Relaxed structures: Li2Si2O5

In Li2Si2O5, every Si atom was replaced by Ge or Sn. Each began in the structure of Li2Si2O5, and the atoms and the lattice relaxed within its symmetry.

Li2Ge2O5 (Ccc2), relaxed in PBEsol (VASP):
{"group": "Ccc2", "cell": {"a": 5.968, "b": 15.328, "c": 4.967}, "sites": [["Ge", "8d", 0.1605, 0.146, 0.904], ["Li", "8d", 0.1505, 0.4444, 0.3983], ["O", "4c", 0.25, 0.25, 0.0002], ["O", "8d", 0.1139, 0.1348, 0.5502], ["O", "8d", 0.1602, 0.4336, 0.011]]}

Li2Ge2O5 (Ccc2), held on the lattice of Li2Si2O5, relaxed in PBEsol (VASP):
{"group": "Ccc2", "cell": {"a": 5.833, "b": 14.691, "c": 4.793}, "sites": [["Ge", "8d", 0.1587, 0.146, 0.9008], ["Li", "8d", 0.1447, 0.4423, 0.4], ["O", "4c", 0.25, 0.25, 0.0292], ["O", "8d", 0.1263, 0.1388, 0.5344], ["O", "8d", 0.1639, 0.4371, 0.0138]]}
